Crystal record: AuIn8Bi2 (C2/m)

The starting structure is a calculated one from the Alexandria database (agm005874642).

How was it computed?
PBEsol: plane-wave DFT (our DFT code), gave the structure
HSE06: hybrid DFT (our DFT code), at the PBEsol geometry

Computing times, on virtual CPUs of a shared AMD EPYC server
Method | k-points | One run
PBEsol (our DFT code) | 7×4×7 | 97 s on 1 CPU
MVS (VASP) | 7×4×7 | not given
r2SCAN (VASP) | 7×4×7 | not given
HSE06 (our DFT code) | 7×4×7 | 1.7 min on 16 CPUs
One run is the wall time to compute the 11-atom cell from scratch, at fixed geometry with those k-points, plus any analysis of its bands, orbitals and charges, which differs between methods.

PBEsol: This metal's shear constants change too much with the k-mesh or smearing to give. HSE06 tends to make a metal's bands too wide and its moments too large, so a GGA is often nearer to measurement. The density of states is a broadened average over interpolated bands, and can be 20% or more from the value at the Fermi level itself.

What does the calculation predict?
Method | Formation energy (eV/atom) | Volume per atom (Å³) | Density of states within 0.4 eV of E_F (states/eV per atom) | Highest phonon at Γ (cm⁻¹)
PBEsol | −0.013 | 27.34 | 0.41 | 147
HSE06 | n/a | n/a | 0.35 | n/a

It has no band gap in PBEsol, and the states at the Fermi level are mainly In p and In s. It has none in HSE06 either. r2SCAN in our DFT code has no result, as its relaxation didn't settle in 14 steps. The machine-learned potential PET-OMAD-S has no result, as it relaxes the parent to another structure.

Where are the atoms?
The crystal is monoclinic (C2/m). Its primitive cell in extended XYZ format, in Å:
11
Lattice="0 4.8442 0 -1.7988 0 6.974 8.881 -2.4221 0.0864" pbc="T T T"
In 0.627 0 5.654
In 6.455 2.422 1.406
In 2.196 0 1.971
In 4.886 2.422 5.089
In 3.57 0 6.46
In 3.512 2.422 0.601
In 7.39 0 5.464
In -0.308 2.422 1.597
Au 0 0 0
Bi 5.403 0 3.049
Bi 1.68 2.422 4.012